Tetragonal LiInS2 from first principles

The starting structure is a calculated one from the Alexandria database (agm003095002).

The geometry is from r2SCAN (VASP, 520 eV cutoff) under symmetry constraints. Single-point runs followed with the hybrid HSE06 (VASP).

Computing times, on virtual CPUs of a shared Intel Xeon server
Method | k-points | One run
r2SCAN (VASP) | 7×7×5 | not given
r2SCAN+D3(BJ) (GPAW) | 7×7×5 | 1.7 min on 2 CPUs
TM (VASP) | 7×7×5 | not given
B3LYP (VASP) | 4×4×3 | not given
HSE06 (VASP) | 4×4×3 | not given
One run is the wall time to compute the 4-atom cell from scratch, at fixed geometry with those k-points, plus any analysis of its bands, orbitals and charges, which differs between methods.

The formation energy's elemental references include the S8 molecule. A mobility here is the drift mobility that phonons alone allow, with no impurities, defects or alloy disorder; a Hall mobility can be 0.6 to 2 times that. It is from the Boltzmann equation at the r2SCAN geometry, with bands fitted to a separate HSE06 run and spin–orbit coupling added. The phonons and couplings are PBEsol's, as the program for them takes no meta-GGA. The phonons are adjusted to match the speeds of sound and zone-centre vibrations of r2SCAN (VASP), and PBEsol's permittivity is lowered by a rule tuned to measured ones. In tests with r2SCAN the mobility was 0.7 to 1.2 times the highest measured one for the purest crystals (Si, Ge, GaAs and InP). Across 33 crystals this ratio was typically 1.3, as it was with PBEsol, and between 0.8 and 5 in four cases out of five. A change of under about 10% can be numerical.

The crystal is tetragonal (P-4m2). Its primitive cell in fractional coordinates:
a, b, c = 3.967, 3.967, 5.745 Å; α, β, γ = 90°, 90°, 90°
Li 0 0 0
S 0 0.5 0.2417
S 0.5 0 0.7583
In 0.5 0.5 0.5

At 0 K, r2SCAN finds no imaginary vibration at the zone centre.

Method | Band gap (eV) | Formation energy (eV/atom) | Volume per atom (Å³) | Electron mobility at 300 K (mean over directions), in cm²/(V s)
r2SCAN | 2.39 | −1.145 | 22.61 | 200
HSE06 | 2.99 | n/a | n/a | n/a

In r2SCAN the gap is direct; the valence edge is mainly S p; the conduction edge is mainly In s, S s and S p.

A sample of this composition has been made, with a cell that fits Pna21 (quoted by Fossier et al., 2004).